Crystal record: Au2CuSi (P4/mmm)

Au2CuSi was modelled from Rh2CuSi (P4/mmm) by replacing Rh by Au.

We optimised the atoms and lattice with plane-wave r2SCAN in our DFT code, keeping the symmetry. For comparison we relaxed it with PBEsol (our DFT code).

Computing times, on virtual CPUs of a shared AMD EPYC server
Method | k-points | One run
r2SCAN (our DFT code) | 13×13×6 | 30 s on 1 CPU
PBEsol (our DFT code) | 13×13×6 | 24 s on 1 CPU
rSCAN (GPAW) | 13×13×6 | not given
HSE06 (our DFT code) | 11×11×5 | 34 s on 4 CPUs
sX-LDA (VASP) | 10×10×6 | not given
One run is the wall time to compute the 4-atom cell from scratch, at fixed geometry with those k-points, plus any analysis of its bands, orbitals and charges, which differs between methods. sX-LDA (VASP) takes its exact exchange from every second k-point along each axis.

The cell's proportions changed by 25% as it relaxed. A machine-learned potential finds that this structure, once disturbed, distorts and gains at least 36 meV per atom. The plasma energy is the unscreened one, from the bands' slopes on the Fermi surface, which was sampled on a fine grid of its own, and not on the k-mesh. It is not the plasmon's energy, which is shifted by transitions between bands. Among metals that have been measured, Drude fits to optical data mostly come within 10% of such values for simple and noble metals. They are up to about 40% lower for transition metals and their compounds, and lower still for strongly correlated ones. The mean over directions is a root mean square. Spin-orbit coupling can matter with Au: in tests on metals with 5d elements, it lowered the plasma energy by 5% typically and 17% at most. The product ρλ of resistivity and mean free path follows from the Fermi surface alone, which was sampled on a fine grid of its own, and not on the k-mesh. It assumes one mean free path λ for all electrons, and gives neither ρ nor λ by itself. The smaller it is, the less resistivity a thin film's or wire's surfaces add. As a guide to real films it is rough: among metals that have been measured, fits to resistivity against thickness match it for some, and are larger for most, at times tenfold. The mean over directions is a harmonic one. Spin-orbit coupling can matter with Au: in tests on W and Pt, it raised ρλ by 10 to 25%.

The crystal is tetragonal (P4/mmm). Its primitive cell in fractional coordinates:
a, b, c = 3.333, 3.333, 5.561 Å; α, β, γ = 90°, 90°, 90°
Si 0.5 0.5 0.5
Cu 0.5 0.5 0
Au 0 0 0.2474
Au 0 0 0.7526

At 0 K, PBEsol finds no imaginary vibration at the zone centre, though the machine-learned potential MACE-MPA-0 finds almost no stiffness against one strain. In r2SCAN it is unstable against its elements.

Formation energy (eV/atom): r2SCAN gives 0.141, PBEsol gives 0.033
Volume per atom (Å³): r2SCAN gives 15.45, PBEsol gives 15.09
Drude plasma energy (mean over directions), in eV: r2SCAN gives 7.37, PBEsol gives 7.22
Resistivity times mean free path, ρλ (mean over directions), in 10⁻¹⁶ Ω m²: r2SCAN gives 9.84, PBEsol gives 9.78

It has no band gap in r2SCAN. It has none in HSE06 or sX-LDA either.